Relaxed structures: ScNiSb

Biaxial strain was applied to ScNiSb in the (111) plane. Positive strain is tensile. Indices refer to the conventional cell of the ordered crystal (F-43m). The atoms and the rest of the lattice relaxed, so that the only stress is the imposed one.

ScNiSb (F-43m), relaxed in PBEsol (VASP):
{"group": "F-43m", "cell": {"a": 6.036}, "sites": [["Ni", "4d", 0.25, 0.25, 0.75], ["Sb", "4a", 0, 0, 0], ["Sc", "4b", 0, 0, 0.5]]}

ScNiSb (F-43m), relaxed in rSCAN (GPAW):
{"group": "F-43m", "cell": {"a": 6.072}, "sites": [["Ni", "4c", 0.25, 0.25, 0.25], ["Sb", "4a", 0, 0, 0], ["Sc", "4b", 0, 0, 0.5]]}

ScNiSb (F-43m), -0.5% biaxial strain in the (111) plane, relaxed in PBEsol (VASP):
{"group": "R3m", "cell": {"a": 4.247, "c": 10.489}, "sites": [["Ni", "3a", 0, 0, 0.2499], ["Sb", "3a", 0, 0, 0.0003], ["Sc", "3a", 0, 0, 0.4998]]}

ScNiSb (F-43m), +0.5% biaxial strain in the (111) plane, relaxed in PBEsol (VASP):
{"group": "R3m", "cell": {"a": 4.289, "c": 10.42}, "sites": [["Ni", "3a", 0, 0, 0.2501], ["Sb", "3a", 0, 0, 0.9997], ["Sc", "3a", 0, 0, 0.5002]]}

ScNiSb (F-43m), +1% biaxial strain in the (111) plane, relaxed in PBEsol (VASP):
{"group": "R3m", "cell": {"a": 4.311, "c": 10.388}, "sites": [["Ni", "3a", 0, 0, 0.2501], ["Sb", "3a", 0, 0, 0.9994], ["Sc", "3a", 0, 0, 0.5005]]}

ScNiSb (F-43m), +1% biaxial strain in the (111) plane, relaxed in LDA (Quantum ESPRESSO):
{"group": "R3m", "cell": {"a": 4.265, "c": 10.274}, "sites": [["Ni", "3a", 0, 0, 0.7498], ["Sb", "3a", 0, 0, 0.0006], ["Sc", "3a", 0, 0, 0.4996]]}

ScNiSb (F-43m), +1% biaxial strain in the (111) plane, relaxed in rSCAN (GPAW):
{"group": "R3m", "cell": {"a": 4.336, "c": 10.453}, "sites": [["Ni", "3a", 0, 0, 0.2501], ["Sb", "3a", 0, 0, 0.9995], ["Sc", "3a", 0, 0, 0.5004]]}

ScNiSb (F-43m), +1% biaxial strain in the (111) plane, other dimensions held, relaxed in PBEsol (VASP):
{"group": "R3m", "cell": {"a": 4.311, "c": 10.454}, "sites": [["Ni", "3a", 0, 0, 0.2501], ["Sb", "3a", 0, 0, 0.9997], ["Sc", "3a", 0, 0, 0.5003]]}
